Relaxed structures: IrPd2NiGe2

One point defect at a time was put into IrPd2NiGe2: Ir-on-Ni antisite; Pd vacancy; Ge-on-Ir antisite. The perfect cell has 24 atoms. Its lattice was held, and the atoms relaxed.

A neutral Ir-on-Ni antisite in IrPd2NiGe2 (P-4m2), 24-atom cell, relaxed in PBE (VASP):
{"group": "I-4m2", "cell": {"a": 7.458, "c": 12.871}, "sites": [["Ge", "8i", 0, 0.2448, 0.3723], ["Ge", "8i", 0, 0.2577, 0.8783], ["Ir", "2a", 0, 0, 0], ["Ir", "8g", 0.2419, 0.2419, 0.5], ["Ni", "2b", 0, 0, 0.5], ["Ni", "4f", 0, 0.5, 0.0053], ["Pd", "8i", 0, 0.2488, 0.6883], ["Pd", "8i", 0, 0.2561, 0.1835]]}

A neutral Pd vacancy in IrPd2NiGe2 (P-4m2), 24-atom cell, relaxed in PBE (VASP):
23
Lattice="0 7.4581 0 -7.4581 0 0 3.729 3.729 6.4353" pbc="T T T"
Ir -5.594 1.838 0.023
Ir -5.594 5.62 0.023
Ni -3.735 7.458 0.016
Ni 0.006 7.458 0.016
Ge -5.594 3.729 1.596
Ge -1.865 3.729 1.571
Ge -1.865 7.458 1.595
Ge -5.594 7.458 1.704
Pd -3.713 1.87 2.369
Pd -0.016 1.87 2.369
Pd -3.713 5.588 2.369
Pd -0.016 5.588 2.369
Pd 1.865 3.729 4.043
Pd -1.865 3.729 4.051
Pd -1.865 7.458 4.054
Ge -3.726 5.599 4.836
Ge -0.003 5.599 4.836
Ge -3.726 9.318 4.836
Ge -0.003 9.318 4.836
Ir 1.865 5.593 6.413
Ni -3.723 7.458 6.418
Ni -0.006 7.458 6.418
Ir 1.865 9.323 6.413

A neutral Ge-on-Ir antisite in IrPd2NiGe2 (P-4m2), 24-atom cell, relaxed in PBE (VASP):
{"group": "I-4m2", "cell": {"a": 7.458, "c": 12.871}, "sites": [["Ge", "2a", 0, 0, 0], ["Ge", "8i", 0, 0.2551, 0.6258], ["Ge", "8i", 0, 0.2755, 0.1348], ["Ir", "2b", 0, 0, 0.5], ["Ir", "4f", 0, 0.5, 0.5023], ["Ni", "8g", 0.2364, 0.2364, 0], ["Pd", "8i", 0, 0.2296, 0.8202], ["Pd", "8i", 0, 0.2334, 0.3207]]}
